Relaxed structures: Cs3MnO3

One point defect at a time was put into Cs3MnO3: O vacancy (site 3 of 3); Mn vacancy; Cs vacancy (5-fold site). The perfect cell has 28 atoms. Its lattice was held, and the atoms relaxed.

Cs3MnO3 (P1), spin-polarized, relaxed in HSE06:
28
Lattice="-3.669 1.5559 6.5744 3.2143 -6.0209 6.2992 7.0004 7.4319 0.0979" pbc="T T T"
Cs 4.551 3.806 1.717
O 6.491 6.114 2.076
O 7.555 3.638 3.093
O 2.717 5.277 3.49
Mn 2.087 -3.845 4.19
Mn 2.146 3.659 4.377
O 3.782 2.801 4.508
Cs 6.257 1.437 4.589
Cs -0.685 1.509 4.678
Cs 5.722 5.11 4.867
Cs 2.762 0.093 5.513
Cs 2.82 7.598 5.699
O 8.26 3.009 5.843
O 1.318 3.081 5.932
O 5.228 -0.113 7.04
O -1.714 -0.041 7.128
Cs 3.725 -4.631 7.272
Cs 3.784 2.873 7.459
Cs 0.824 -2.143 8.105
Cs 7.231 1.458 8.294
Cs 0.289 1.53 8.383
O 2.764 0.165 8.463
Mn 4.4 -0.694 8.594
Mn 4.458 6.811 8.78
O 3.828 -2.31 9.481
O -1.01 -0.672 9.878
O 0.054 -3.147 10.896
Cs 1.995 -0.839 11.255

Cs3MnO3 (started in P1), spin-polarized, relaxed in PBEsol:
{"group": "P-1", "cell": {"a": 6.837, "b": 7.267, "c": 7.297, "alpha": 77.34, "beta": 89.14, "gamma": 63.59}, "sites": [["Cs", "2i", 0.0075, 0.1438, 0.1584], ["Cs", "2i", 0.4286, 0.2923, 0.9566], ["Cs", "2i", 0.4616, 0.7488, 0.5321], ["Mn", "2i", 0.0062, 0.342, 0.645], ["O", "2i", 0.1392, 0.5293, 0.604], ["O", "2i", 0.2222, 0.6773, 0.231], ["O", "2i", 0.2397, 0.0971, 0.7739]]}

A neutral O vacancy (site 3 of 3) in Cs3MnO3 (P1), 28-atom cell, spin-polarized, relaxed in HSE06:
27
Lattice="-3.669 1.5559 6.5744 3.2143 -6.0209 6.2992 7.0004 7.4319 0.0979" pbc="T T T"
Cs 4.6 3.769 1.741
O 6.498 6.155 2.117
O 7.534 3.655 3.105
O 2.779 5.269 3.562
Mn 2.079 -3.857 4.188
Cs 6.319 1.438 4.438
Mn 2.162 3.587 4.351
O 3.814 2.715 4.468
Cs -0.703 1.473 4.688
Cs 5.668 5.107 4.872
Cs 2.678 0.156 5.46
Cs 2.813 7.599 5.718
O 8.256 2.975 5.838
O 1.37 2.984 5.921
O -1.715 -0.075 7.145
Cs 3.744 -4.583 7.286
Cs 3.8 2.939 7.417
Cs 0.798 -2.099 8.031
Cs 7.307 1.505 8.331
O 2.751 0.345 8.45
Cs 0.267 1.579 8.374
Mn 4.343 -0.588 8.819
Mn 4.455 6.828 8.806
O 3.843 -2.449 9.513
O -1.008 -0.679 9.897
O 0.029 -3.19 10.834
Cs 1.915 -0.936 11.178

A neutral O vacancy (site 3 of 3) in Cs3MnO3 (P1), 28-atom cell, spin-polarized, relaxed in PBEsol:
27
Lattice="-3.5617 1.4364 6.3728 3.1531 -5.8696 6.1984 6.9587 7.2844 0.0865" pbc="T T T"
Cs 4.607 3.733 1.635
O 6.473 6.074 2.137
O 7.466 3.543 2.992
O 2.839 5.153 3.433
Mn 2.032 -3.789 4.071
Mn 2.164 3.498 4.173
Cs 6.283 1.321 4.337
O 3.782 2.59 4.256
Cs -0.611 1.31 4.523
Cs 5.642 4.942 4.78
Cs 2.69 0.123 5.357
Cs 2.854 7.344 5.533
O 1.394 2.889 5.732
O 8.184 2.886 5.696
O -1.635 -0.1 6.962
Cs 3.692 -4.511 7.15
Cs 3.837 2.853 7.216
Cs 0.898 -2.054 7.815
Cs 0.304 1.562 8.184
Cs 7.206 1.575 8.192
O 2.76 0.32 8.318
Mn 4.517 6.618 8.594
Mn 4.315 -0.559 8.755
O 3.77 -2.356 9.281
O -0.921 -0.713 9.68
O 0.071 -3.25 10.501
Cs 1.88 -0.994 11.002

A neutral O vacancy (site 3 of 3) in Cs3MnO3 (P1), 28-atom cell, spin-polarized, relaxed in r2SCAN:
27
Lattice="-3.6196 1.4267 6.4491 3.227 -5.986 6.3205 7.0708 7.3685 0.0569" pbc="T T T"
Cs 4.673 3.754 1.653
O 6.597 6.152 2.154
O 7.606 3.601 3.048
O 2.854 5.168 3.474
Mn 2.085 -3.871 4.161
Mn 2.21 3.486 4.241
O 3.846 2.585 4.325
Cs 6.388 1.319 4.389
Cs -0.631 1.312 4.577
Cs 5.741 4.986 4.826
Cs 2.724 0.072 5.435
Cs 2.884 7.41 5.581
O 1.424 2.884 5.814
O 8.344 2.893 5.774
O -1.666 -0.142 7.053
Cs 3.795 -4.584 7.276
Cs 3.919 2.855 7.308
Cs 0.897 -2.141 7.923
Cs 0.32 1.527 8.291
Cs 7.36 1.52 8.302
O 2.824 0.294 8.466
Mn 4.589 6.668 8.672
Mn 4.422 -0.597 8.824
O 3.893 -2.449 9.439
O -0.935 -0.802 9.792
O 0.071 -3.364 10.643
Cs 1.955 -1.072 11.123

A neutral Cs vacancy (5-fold site) in Cs3MnO3 (P1), 28-atom cell, spin-polarized, relaxed in HSE06:
27
Lattice="-3.669 1.5559 6.5744 3.2143 -6.0209 6.2992 7.0004 7.4319 0.0979" pbc="T T T"
Cs 4.445 3.896 1.707
O 6.694 6.15 2.361
O 2.631 -2.237 3.44
O 2.716 5.369 3.521
Cs -0.461 1.508 4.194
O 3.734 2.825 4.397
Mn 2.118 3.751 4.384
Cs 6.211 1.262 4.5
Cs 5.624 5.037 4.931
Cs 2.777 0.195 5.526
O 8.289 2.742 5.675
O 1.305 3.024 5.888
Cs 2.988 7.892 5.894
O 5.175 0.047 7.113
O -1.703 -0.679 7.326
Cs 3.777 2.94 7.452
Cs 1.024 -2.104 8.049
Cs 0.112 1.593 8.21
Cs 7.254 1.577 8.253
O 2.715 0.371 8.539
Mn 4.348 -0.5 8.689
Mn 4.468 6.723 8.926
O 3.747 -2.079 9.595
O 3.898 5.171 9.571
O 0.069 -3.325 10.576
Mn -1.509 -2.415 10.74
Cs 1.776 -1.025 11.452

A neutral Cs vacancy (5-fold site) in Cs3MnO3 (P1), 28-atom cell, spin-polarized, relaxed in PBEsol:
27
Lattice="-3.5617 1.4364 6.3728 3.1531 -5.8696 6.1984 6.9587 7.2844 0.0865" pbc="T T T"
Cs 4.466 3.828 1.61
O 6.667 6.062 2.369
O 2.617 -2.139 3.379
O 2.748 5.264 3.472
Cs -0.41 1.353 4.1
O 3.723 2.68 4.231
Mn 2.135 3.624 4.238
Cs 6.194 1.171 4.396
Cs 5.617 4.87 4.824
Cs 2.754 0.159 5.41
O 8.193 2.793 5.569
O 1.332 2.916 5.742
Cs 3.021 7.66 5.708
O 5.159 0.012 6.963
O -1.547 -0.648 7.097
Cs 3.803 2.841 7.253
Cs 1.106 -2.112 7.801
Cs 0.136 1.574 8.062
Cs 7.161 1.587 8.126
O 2.73 0.358 8.399
Mn 4.344 -0.515 8.535
Mn 4.539 6.525 8.662
O 3.731 -2.117 9.339
O 3.893 4.962 9.302
O 0.066 -3.336 10.26
Mn 5.462 4.87 10.48
Cs 1.763 -1.094 11.211

A neutral Cs vacancy (5-fold site) in Cs3MnO3 (P1), 28-atom cell, spin-polarized, relaxed in r2SCAN:
27
Lattice="-3.6196 1.4267 6.4491 3.227 -5.986 6.3205 7.0708 7.3685 0.0569" pbc="T T T"
Cs 4.55 3.859 1.605
O 6.789 6.149 2.331
O 2.654 -2.211 3.457
O 2.781 5.277 3.454
Cs -0.412 1.366 4.117
O 3.782 2.687 4.258
Mn 2.179 3.64 4.281
Cs 6.297 1.15 4.453
Cs 5.706 4.913 4.857
Cs 2.796 0.123 5.479
O 8.344 2.76 5.653
O 1.376 2.931 5.802
Cs 3.07 7.689 5.759
O 5.24 -0.03 7.057
O -1.641 -0.757 7.205
Cs 3.896 2.848 7.336
Cs 1.115 -2.174 7.946
Cs 0.143 1.545 8.136
Cs 7.299 1.545 8.234
O 2.795 0.325 8.518
Mn 4.421 -0.564 8.643
Mn 4.611 6.571 8.783
O 4.033 5.013 9.408
O 3.816 -2.158 9.519
O 0.098 -3.449 10.453
Mn -1.462 -2.518 10.614
Cs 1.822 -1.162 11.404
